Relaxed structures: CsInBiH

Biaxial strain was applied to CsInBiH in the (0001) plane. Positive strain is tensile. Indices refer to the conventional cell of the ordered crystal (P3m1). The atoms and the rest of the lattice relaxed, so that the only stress is the imposed one.

CsInBiH (P3m1), relaxed in PBEsol (GPAW):
{"group": "P3m1", "cell": {"a": 4.754, "c": 6.57}, "sites": [["Bi", "1c", "2/3", "1/3", 0.5738], ["Cs", "1a", 0, 0, 0.0013], ["H", "1b", "1/3", "2/3", 0.1413], ["In", "1b", "1/3", "2/3", 0.4191]]}

CsInBiH (P3m1), relaxed in BLYP (Quantum ESPRESSO):
{"group": "P3m1", "cell": {"a": 4.958, "c": 7.133}, "sites": [["Bi", "1c", "2/3", "1/3", 0.5652], ["Cs", "1a", 0, 0, 0.9967], ["H", "1b", "1/3", "2/3", 0.1548], ["In", "1b", "1/3", "2/3", 0.4187]]}

CsInBiH (P3m1), relaxed in MS-PBEl (VASP):
{"group": "P3m1", "cell": {"a": 4.823, "c": 6.993}, "sites": [["Bi", "1c", "2/3", "1/3", 0.5639], ["Cs", "1a", 0, 0, 0.9955], ["H", "1b", "1/3", "2/3", 0.1558], ["In", "1b", "1/3", "2/3", 0.4202]]}

CsInBiH (P3m1), -2% biaxial strain in the (0001) plane, relaxed in HSE06 (VASP):
{"group": "P3m1", "cell": {"a": 4.69, "c": 6.939}, "sites": [["Bi", "1c", "2/3", "1/3", 0.5696], ["Cs", "1a", 0, 0, 0.9942], ["H", "1b", "1/3", "2/3", 0.1541], ["In", "1b", "1/3", "2/3", 0.4175]]}

CsInBiH (P3m1), -2% biaxial strain in the (0001) plane, relaxed in PBEsol (GPAW):
{"group": "P3m1", "cell": {"a": 4.659, "c": 6.712}, "sites": [["Bi", "1c", "2/3", "1/3", 0.5743], ["Cs", "1a", 0, 0, 0.9989], ["H", "1b", "1/3", "2/3", 0.1453], ["In", "1b", "1/3", "2/3", 0.4169]]}

CsInBiH (P3m1), -2% biaxial strain in the (0001) plane, relaxed in r2SCAN (VASP):
{"group": "P3m1", "cell": {"a": 4.709, "c": 6.875}, "sites": [["Bi", "1c", "2/3", "1/3", 0.5704], ["Cs", "1a", 0, 0, 0.9958], ["H", "1b", "1/3", "2/3", 0.1519], ["In", "1b", "1/3", "2/3", 0.4173]]}

CsInBiH (P3m1), -2% biaxial strain in the (0001) plane, relaxed in BLYP (Quantum ESPRESSO):
{"group": "P3m1", "cell": {"a": 4.859, "c": 7.238}, "sites": [["Bi", "1c", "2/3", "1/3", 0.5663], ["Cs", "1a", 0, 0, 0.9946], ["H", "1b", "1/3", "2/3", 0.1572], ["In", "1b", "1/3", "2/3", 0.4173]]}

CsInBiH (P3m1), -1% biaxial strain in the (0001) plane, relaxed in HSE06 (VASP):
{"group": "P3m1", "cell": {"a": 4.738, "c": 6.873}, "sites": [["Bi", "1c", "2/3", "1/3", 0.569], ["Cs", "1a", 0, 0, 0.9957], ["H", "1b", "1/3", "2/3", 0.1524], ["In", "1b", "1/3", "2/3", 0.4183]]}

CsInBiH (P3m1), -1% biaxial strain in the (0001) plane, relaxed in PBEsol (GPAW):
{"group": "P3m1", "cell": {"a": 4.707, "c": 6.64}, "sites": [["Bi", "1c", "2/3", "1/3", 0.574], ["Cs", "1a", 0, 0, 0.0001], ["H", "1b", "1/3", "2/3", 0.1433], ["In", "1b", "1/3", "2/3", 0.418]]}

CsInBiH (P3m1), -1% biaxial strain in the (0001) plane, relaxed in r2SCAN (VASP):
{"group": "P3m1", "cell": {"a": 4.757, "c": 6.809}, "sites": [["Bi", "1c", "2/3", "1/3", 0.5699], ["Cs", "1a", 0, 0, 0.997], ["H", "1b", "1/3", "2/3", 0.1502], ["In", "1b", "1/3", "2/3", 0.4183]]}

CsInBiH (P3m1), -1% biaxial strain in the (0001) plane, relaxed in BLYP (Quantum ESPRESSO):
{"group": "P3m1", "cell": {"a": 4.909, "c": 7.185}, "sites": [["Bi", "1c", "2/3", "1/3", 0.5658], ["Cs", "1a", 0, 0, 0.9954], ["H", "1b", "1/3", "2/3", 0.1561], ["In", "1b", "1/3", "2/3", 0.4181]]}

CsInBiH (P3m1), +1% biaxial strain in the (0001) plane, relaxed in HSE06 (VASP):
{"group": "P3m1", "cell": {"a": 4.834, "c": 6.762}, "sites": [["Bi", "1c", "2/3", "1/3", 0.5681], ["Cs", "1a", 0, 0, 0.9982], ["H", "1b", "1/3", "2/3", 0.1494], ["In", "1b", "1/3", "2/3", 0.4198]]}

CsInBiH (P3m1), +1% biaxial strain in the (0001) plane, relaxed in PBEsol (GPAW):
{"group": "P3m1", "cell": {"a": 4.802, "c": 6.5}, "sites": [["Bi", "1c", "2/3", "1/3", 0.5737], ["Cs", "1a", 0, 0, 0.0022], ["H", "1b", "1/3", "2/3", 0.1393], ["In", "1b", "1/3", "2/3", 0.4202]]}

CsInBiH (P3m1), +1% biaxial strain in the (0001) plane, relaxed in r2SCAN (VASP):
{"group": "P3m1", "cell": {"a": 4.853, "c": 6.675}, "sites": [["Bi", "1c", "2/3", "1/3", 0.5695], ["Cs", "1a", 0, 0, 0.9992], ["H", "1b", "1/3", "2/3", 0.1466], ["In", "1b", "1/3", "2/3", 0.4201]]}

CsInBiH (P3m1), +1% biaxial strain in the (0001) plane, relaxed in BLYP (Quantum ESPRESSO):
{"group": "P3m1", "cell": {"a": 5.008, "c": 7.084}, "sites": [["Bi", "1c", "2/3", "1/3", 0.5646], ["Cs", "1a", 0, 0, 0.9977], ["H", "1b", "1/3", "2/3", 0.1537], ["In", "1b", "1/3", "2/3", 0.4194]]}

CsInBiH (P3m1), +2% biaxial strain in the (0001) plane, relaxed in HSE06 (VASP):
{"group": "P3m1", "cell": {"a": 4.882, "c": 6.705}, "sites": [["Bi", "1c", "2/3", "1/3", 0.5679], ["Cs", "1a", 0, 0, 0.9993], ["H", "1b", "1/3", "2/3", 0.1477], ["In", "1b", "1/3", "2/3", 0.4205]]}

CsInBiH (P3m1), +2% biaxial strain in the (0001) plane, relaxed in PBEsol (GPAW):
{"group": "P3m1", "cell": {"a": 4.849, "c": 6.431}, "sites": [["Bi", "1c", "2/3", "1/3", 0.5737], ["Cs", "1a", 0, 0, 0.0032], ["H", "1b", "1/3", "2/3", 0.1373], ["In", "1b", "1/3", "2/3", 0.4212]]}

CsInBiH (P3m1), +2% biaxial strain in the (0001) plane, relaxed in r2SCAN (VASP):
{"group": "P3m1", "cell": {"a": 4.901, "c": 6.611}, "sites": [["Bi", "1c", "2/3", "1/3", 0.5695], ["Cs", "1a", 0, 0, 0.0002], ["H", "1b", "1/3", "2/3", 0.1448], ["In", "1b", "1/3", "2/3", 0.421]]}

CsInBiH (P3m1), +2% biaxial strain in the (0001) plane, relaxed in BLYP (Quantum ESPRESSO):
{"group": "P3m1", "cell": {"a": 5.057, "c": 7.036}, "sites": [["Bi", "1c", "2/3", "1/3", 0.5642], ["Cs", "1a", 0, 0, 0.9986], ["H", "1b", "1/3", "2/3", 0.1525], ["In", "1b", "1/3", "2/3", 0.42]]}

CsInBiH (P3m1), +2% biaxial strain in the (0001) plane, relaxed in MS-PBEl (VASP):
{"group": "P3m1", "cell": {"a": 4.92, "c": 6.902}, "sites": [["Bi", "1c", "2/3", "1/3", 0.5626], ["Cs", "1a", 0, 0, 0.9982], ["H", "1b", "1/3", "2/3", 0.1534], ["In", "1b", "1/3", "2/3", 0.4212]]}

CsInBiH (P3m1), +2% biaxial strain in the (0001) plane, relaxed in r2SCAN+rVV10 (VASP):
{"group": "P3m1", "cell": {"a": 4.888, "c": 6.455}, "sites": [["Bi", "1c", "2/3", "1/3", 0.5734], ["Cs", "1a", 0, 0, 0.0016], ["H", "1b", "1/3", "2/3", 0.139], ["In", "1b", "1/3", "2/3", 0.4214]]}

CsInBiH (P3m1), +2% biaxial strain in the (0001) plane, other dimensions held, relaxed in HSE06 (VASP):
{"group": "P3m1", "cell": {"a": 4.882, "c": 6.817}, "sites": [["Bi", "1c", "2/3", "1/3", 0.5659], ["Cs", "1a", 0, 0, 0.9987], ["H", "1b", "1/3", "2/3", 0.151], ["In", "1b", "1/3", "2/3", 0.4199]]}

CsInBiH (P3m1), +2% biaxial strain in the (0001) plane, other dimensions held, relaxed in PBEsol (GPAW):
{"group": "P3m1", "cell": {"a": 4.849, "c": 6.57}, "sites": [["Bi", "1c", "2/3", "1/3", 0.571], ["Cs", "1a", 0, 0, 0.0023], ["H", "1b", "1/3", "2/3", 0.1417], ["In", "1b", "1/3", "2/3", 0.4204]]}

CsInBiH (P3m1), +2% biaxial strain in the (0001) plane, other dimensions held, relaxed in r2SCAN (VASP):
{"group": "P3m1", "cell": {"a": 4.901, "c": 6.741}, "sites": [["Bi", "1c", "2/3", "1/3", 0.5671], ["Cs", "1a", 0, 0, 0.9993], ["H", "1b", "1/3", "2/3", 0.1487], ["In", "1b", "1/3", "2/3", 0.4203]]}

CsInBiH (P3m1), +2% biaxial strain in the (0001) plane, other dimensions held, relaxed in BLYP (Quantum ESPRESSO):
{"group": "P3m1", "cell": {"a": 5.057, "c": 7.136}, "sites": [["Bi", "1c", "2/3", "1/3", 0.5625], ["Cs", "1a", 0, 0, 0.9983], ["H", "1b", "1/3", "2/3", 0.155], ["In", "1b", "1/3", "2/3", 0.4195]]}
